Tetragonal Y3Pd2 from first principles

The starting structure is a calculated one from the Open Quantum Materials Database.

We optimised the atoms and lattice with plane-wave r2SCAN in our DFT code, keeping the symmetry. We then ran the hybrid HSE06 (our DFT code) on the result. For comparison we relaxed it with PBEsol (our DFT code) and the machine-learned potential SevenNet-l3i5.

Computing times, on virtual CPUs of a shared AMD EPYC server
Method | k-points | One run
r2SCAN (our DFT code) | 4×4×8 | 40 s on 1 CPU
r2SCAN (VASP) | 4×4×8 | not given
PBEsol (our DFT code) | 4×4×8 | 40 s on 1 CPU
r2SCAN+D3(BJ) (our DFT code) | 4×4×8 | 45 s on 1 CPU
MS-PBEl (VASP) | 4×4×8 | not given
HSE06 (our DFT code) | 4×4×8 | 44 s on 6 CPUs
HISS (our DFT code) | 4×4×8 | 48 s on 6 CPUs
SevenNet-l3i5 | n/a | under 1 s on 1 CPU
One run is the wall time to compute the 10-atom cell from scratch, at fixed geometry with those k-points, plus any analysis of its bands, orbitals and charges, which differs between methods.

HSE06 tends to make a metal's bands too wide and its moments too large, so a GGA is often nearer to measurement. The density of states is a broadened average over interpolated bands, and can be 20% or more from the value at the Fermi level itself.

data_Y3Pd2
_symmetry_space_group_name_H-M 'P4/mbm'
_symmetry_Int_Tables_number 127
_cell_length_a 7.733
_cell_length_b 7.733
_cell_length_c 4.031
_cell_angle_alpha 90
_cell_angle_beta 90
_cell_angle_gamma 90
loop_
_atom_site_label
_atom_site_fract_x
_atom_site_fract_y
_atom_site_fract_z
Y1 0 0 0
Y2 0.3367 0.1633 0.5
Pd1 0.1332 0.3668 0

Property | r2SCAN | HSE06 | PBEsol | SevenNet-l3i5
Formation energy (eV/atom) | −0.748 | n/a | −0.708 | −0.730
Volume per atom (Å³) | 24.10 | n/a | 23.18 | 24.37
Bulk modulus (GPa) | n/a | n/a | n/a | 71
Density of states at E_F (states/eV per atom) | 0.81 | 0.60 | 0.91 | n/a
Highest phonon at Γ (cm⁻¹) | n/a | n/a | 166 | 138

It has no band gap in r2SCAN. It has none in HSE06 or HISS either. The force field MEAM disagrees on the bulk modulus, giving 95 GPa.

At 0 K, PBEsol finds almost no stiffness against one strain.